Relaxed structures: In2GaAlO6

One point defect at a time was put into In2GaAlO6: In-on-Al antisite; Al-on-Ga antisite. The perfect cell has 40 atoms. Its lattice was held, and the atoms relaxed.

A neutral Al-on-Ga antisite in In2GaAlO6 (R3), 40-atom cell, relaxed in PBE (VASP):
{"group": "R3", "cell": {"a": 10.581, "c": 13.942}, "sites": [["Al", "3a", 0, 0, 0.1464], ["Al", "3a", 0, 0, 0.3501], ["Al", "9b", 0.1675, 0.8318, 0.6848], ["Ga", "9b", 0.0001, 0.4999, 0.1421], ["In", "3a", 0, 0, 0.6417], ["In", "3a", 0, 0, 0.8575], ["In", "9b", 0, 0.4996, 0.6418], ["In", "9b", 0.0012, 0.5009, 0.8569], ["O", "9b", 0.0003, 0.1349, 0.2501], ["O", "9b", 0.0025, 0.6384, 0.254], ["O", "9b", 0.0059, 0.338, 0.7491], ["O", "9b", 0.0076, 0.8377, 0.7503], ["O", "9b", 0.0279, 0.1976, 0.5864], ["O", "9b", 0.1648, 0.1601, 0.4157], ["O", "9b", 0.1668, 0.1644, 0.0843], ["O", "9b", 0.1689, 0.4712, 0.5861]]}
